Relaxed structures: PdPtSe2O6

A uniaxial stress strained PdPtSe2O6 along [001]. Positive strain is tensile. Indices refer to the conventional cell of the ordered crystal (P-1). The atoms and the rest of the lattice relaxed, so that the only stress is the imposed one.

PdPtSe2O6 (P-1), -1% uniaxial strain along [001], relaxed in r2SCAN+rVV10 (VASP):
{"group": "P-1", "cell": {"a": 3.949, "b": 5.77, "c": 6.564, "alpha": 89.89, "beta": 89.72, "gamma": 87.06}, "sites": [["O", "2i", 0.2786, 0.7023, 0.5449], ["O", "2i", 0.2819, 0.0562, 0.2501], ["O", "2i", 0.2824, 0.7031, 0.9557], ["Pd", "1a", 0, 0, 0], ["Pt", "1b", 0, 0, 0.5], ["Se", "2i", 0.4613, 0.3415, 0.25]]}

PdPtSe2O6 (P-1), -1% uniaxial strain along [001], relaxed in rev-vdW-DF2 (VASP):
{"group": "P-1", "cell": {"a": 3.967, "b": 5.89, "c": 6.513, "alpha": 89.86, "beta": 89.6, "gamma": 85.98}, "sites": [["O", "2i", 0.2788, 0.703, 0.5408], ["O", "2i", 0.282, 0.7027, 0.9597], ["O", "2i", 0.284, 0.0561, 0.25], ["Pd", "1a", 0, 0, 0], ["Pt", "1b", 0, 0, 0.5], ["Se", "2i", 0.4566, 0.3428, 0.2498]]}

PdPtSe2O6 (P-1), -2% uniaxial strain along [001], relaxed in r2SCAN+rVV10 (VASP):
{"group": "P-1", "cell": {"a": 3.942, "b": 5.872, "c": 6.498, "alpha": 89.89, "beta": 89.62, "gamma": 85.84}, "sites": [["O", "2i", 0.2846, 0.0576, 0.2497], ["O", "2i", 0.2848, 0.7048, 0.5429], ["O", "2i", 0.2872, 0.7049, 0.9575], ["Pd", "1a", 0, 0, 0], ["Pt", "1b", 0, 0, 0.5], ["Se", "2i", 0.4534, 0.3389, 0.25]]}

PdPtSe2O6 (P-1), -2% uniaxial strain along [001], relaxed in rev-vdW-DF2 (VASP):
{"group": "P-1", "cell": {"a": 3.962, "b": 5.973, "c": 6.447, "alpha": 89.86, "beta": 89.53, "gamma": 85.04}, "sites": [["O", "2i", 0.2831, 0.7048, 0.5388], ["O", "2i", 0.2851, 0.7038, 0.9615], ["O", "2i", 0.287, 0.0575, 0.2497], ["Pd", "1a", 0, 0, 0], ["Pt", "1b", 0, 0, 0.5], ["Se", "2i", 0.4507, 0.3411, 0.2499]]}

PdPtSe2O6 (P-1), -3% uniaxial strain along [001], relaxed in r2SCAN+rVV10 (VASP):
{"group": "P-1", "cell": {"a": 3.939, "b": 5.968, "c": 6.432, "alpha": 89.91, "beta": 89.51, "gamma": 84.62}, "sites": [["O", "2i", 0.2867, 0.0592, 0.2494], ["O", "2i", 0.2919, 0.7074, 0.5405], ["O", "2i", 0.2926, 0.7067, 0.9593], ["Pd", "1a", 0, 0, 0], ["Pt", "1b", 0, 0, 0.5], ["Se", "2i", 0.4452, 0.3367, 0.2503]]}

PdPtSe2O6 (P-1), -3% uniaxial strain along [001], relaxed in rev-vdW-DF2 (VASP):
{"group": "P-1", "cell": {"a": 3.959, "b": 6.05, "c": 6.381, "alpha": 89.86, "beta": 89.45, "gamma": 84.13}, "sites": [["O", "2i", 0.2876, 0.7064, 0.5368], ["O", "2i", 0.2887, 0.7049, 0.9634], ["O", "2i", 0.2895, 0.0589, 0.2494], ["Pd", "1a", 0, 0, 0], ["Pt", "1b", 0, 0, 0.5], ["Se", "2i", 0.4448, 0.3397, 0.25]]}

PdPtSe2O6 (P-1), -3% uniaxial strain along [001], other dimensions held, relaxed in r2SCAN+rVV10 (VASP):
{"group": "P-1", "cell": {"a": 3.963, "b": 5.661, "c": 6.432, "alpha": 89.91, "beta": 89.82, "gamma": 88.23}, "sites": [["O", "2i", 0.2664, 0.6957, 0.5419], ["O", "2i", 0.2696, 0.6964, 0.9583], ["O", "2i", 0.2905, 0.0581, 0.25], ["Pd", "1a", 0, 0, 0], ["Pt", "1b", 0, 0, 0.5], ["Se", "2i", 0.4736, 0.3496, 0.2498]]}

PdPtSe2O6 (P-1), -3% uniaxial strain along [001], other dimensions held, relaxed in rev-vdW-DF2 (VASP):
{"group": "P-1", "cell": {"a": 3.975, "b": 5.808, "c": 6.381, "alpha": 89.91, "beta": 89.69, "gamma": 86.89}, "sites": [["O", "2i", 0.2681, 0.6974, 0.5377], ["O", "2i", 0.2706, 0.6969, 0.9624], ["O", "2i", 0.2929, 0.0577, 0.2499], ["Pd", "1a", 0, 0, 0], ["Pt", "1b", 0, 0, 0.5], ["Se", "2i", 0.4661, 0.3494, 0.2497]]}
